Relaxed structures: CoCuAl3

Films of CoCuAl3 with (11-20) faces were cut to different thicknesses. Each has the bulk's composition, and bare surfaces. Indices refer to the conventional cell of the ordered crystal (P3m1). The in-plane lattice was held at the bulk's, and all atoms relaxed.

CoCuAl3 (P3m1), relaxed in LDA (CP2K):
{"group": "P3m1", "cell": {"a": 3.992, "c": 4.85}, "sites": [["Al", "1a", 0, 0, 0.0421], ["Al", "1b", "1/3", "2/3", 0.6342], ["Al", "1c", "2/3", "1/3", 0.3424], ["Co", "1b", "1/3", "2/3", 0.1349], ["Cu", "1c", "2/3", "1/3", 0.8464]]}

The (11-20) surface of CoCuAl3 (P3m1), 4.0 Å film, relaxed in PBEsol (Quantum ESPRESSO):
10
Lattice="4.8952 0 0 0 6.9837 0 0 0 15.0172" pbc="T T F"
Al 4.809 3.398 6.366
Al 1.763 1.168 6.473
Cu 0.712 5.865 6.497
Al 3.17 5.918 6.609
Co 4.232 1.11 6.721
Co 4.232 4.602 8.296
Al 3.17 2.426 8.408
Cu 0.712 2.373 8.52
Al 1.763 4.66 8.545
Al 4.809 6.889 8.651

The (11-20) surface of CoCuAl3 (P3m1), 4.0 Å film, relaxed in LDA (CP2K):
10
Lattice="4.8502 0 0 0 6.9148 0 0 0 15.0172" pbc="T T F"
Al 4.762 3.357 6.368
Al 1.746 1.158 6.479
Cu 0.71 5.806 6.511
Al 3.144 5.864 6.609
Co 4.19 1.101 6.747
Co 4.19 4.559 8.27
Al 3.144 2.406 8.408
Cu 0.71 2.349 8.506
Al 1.746 4.615 8.538
Al 4.762 6.815 8.649

The (11-20) surface of CoCuAl3 (P3m1), 6.1 Å film, relaxed in LDA (CP2K):
15
Lattice="4.8502 0 0 0 6.9148 0 0 0 17.0343" pbc="T T F"
Al 1.769 1.192 6.423
Al 4.659 3.413 6.479
Co 4.207 1.124 6.603
Cu 0.717 5.78 6.555
Al 3.156 5.85 6.603
Al 3.189 2.237 8.517
Cu 0.756 2.315 8.517
Al 1.76 4.567 8.517
Co 4.174 4.57 8.517
Al 4.754 6.913 8.517
Co 4.207 1.124 10.431
Al 3.156 5.85 10.431
Cu 0.717 5.78 10.479
Al 1.769 1.192 10.612
Al 4.659 3.413 10.555

The (11-20) surface of CoCuAl3 (P3m1), 8.1 Å film, relaxed in PBEsol (Quantum ESPRESSO):
20
Lattice="4.8952 0 0 0 6.9837 0 0 0 19.0515" pbc="T T F"
Al 1.788 1.206 6.413
Al 4.718 3.431 6.437
Cu 0.716 5.865 6.539
Co 4.254 1.138 6.603
Al 3.186 5.927 6.555
Cu 0.762 2.317 8.547
Al 3.216 2.284 8.506
Al 1.791 4.629 8.471
Co 4.228 4.629 8.466
Al 4.713 0 8.567
Al 4.713 3.492 10.484
Cu 0.762 5.809 10.505
Al 3.216 5.776 10.546
Al 1.791 1.138 10.581
Co 4.228 1.137 10.585
Co 4.254 4.629 12.448
Cu 0.716 2.373 12.513
Al 3.186 2.435 12.497
Al 1.788 4.698 12.638
Al 4.718 6.923 12.614

The (11-20) surface of CoCuAl3 (P3m1), 8.1 Å film, relaxed in LDA (CP2K):
20
Lattice="4.8502 0 0 0 6.9148 0 0 0 19.0515" pbc="T T F"
Al 1.769 1.192 6.438
Al 4.68 3.396 6.47
Co 4.213 1.127 6.641
Cu 0.71 5.807 6.577
Al 3.16 5.871 6.583
Al 3.189 2.261 8.514
Al 1.773 4.585 8.483
Co 4.185 4.583 8.476
Al 4.665 0 8.581
Cu 0.758 2.294 8.559
Al 4.665 3.457 10.471
Al 3.189 5.718 10.537
Cu 0.758 5.751 10.492
Al 1.773 1.128 10.568
Co 4.185 1.126 10.576
Co 4.213 4.585 12.41
Cu 0.71 2.349 12.474
Al 3.16 2.413 12.468
Al 1.769 4.65 12.614
Al 4.68 6.854 12.582
